Relaxed structures: Bi2OS2

In a sheet of Bi2OS2, every S atom was replaced by Se or Te. Each began in the structure of Bi2OS2, and the atoms and the in-plane lattice relaxed within its symmetry.

A sheet of Bi2OS2, relaxed in PBE:
10
Lattice="3.9652 0 0 0 3.9652 0 0 0 23.9501" pbc="T T F"
S 0 1.983 6.31
Bi 1.983 0 6.784
S 1.983 0 9.302
Bi 0 1.983 10.698
O 0 0 11.975
O 1.983 1.983 11.975
Bi 1.983 0 13.252
S 0 1.983 14.648
Bi 0 1.983 17.166
S 1.983 0 17.64

A sheet of Bi2OSe2, relaxed in PBE:
10
Lattice="4.0515 0 0 0 4.0515 0 0 0 24.3583" pbc="T T F"
Se 0 2.026 6.06
Bi 2.026 0 6.752
Se 2.026 0 9.416
Bi 0 2.026 10.927
O 0 0 12.179
O 2.026 2.026 12.179
Bi 2.026 0 13.431
Se 0 2.026 14.942
Bi 0 2.026 17.606
Se 2.026 0 18.298

A sheet of Bi2OTe2, relaxed in PBE:
10
Lattice="4.1992 0 0 0 4.1992 0 0 0 24.906" pbc="T T F"
Te 0 2.1 5.688
Bi 2.1 0 6.653
Te 2.1 0 9.548
Bi 0 2.1 11.254
O 0 0 12.453
O 2.1 2.1 12.453
Bi 2.1 0 13.652
Te 0 2.1 15.358
Bi 0 2.1 18.253
Te 2.1 0 19.218

A sheet of Bi2OSe2, held on the lattice of Bi2OS2, relaxed in PBE:
10
Lattice="3.9652 0 0 0 3.9652 0 0 0 23.9501" pbc="T T F"
Se 0 1.983 5.641
Bi 1.983 0 6.46
Se 1.983 0 9.134
Bi 0 1.983 10.694
O 0 0 11.975
O 1.983 1.983 11.975
Bi 1.983 0 13.256
Se 0 1.983 14.816
Bi 0 1.983 17.49
Se 1.983 0 18.309
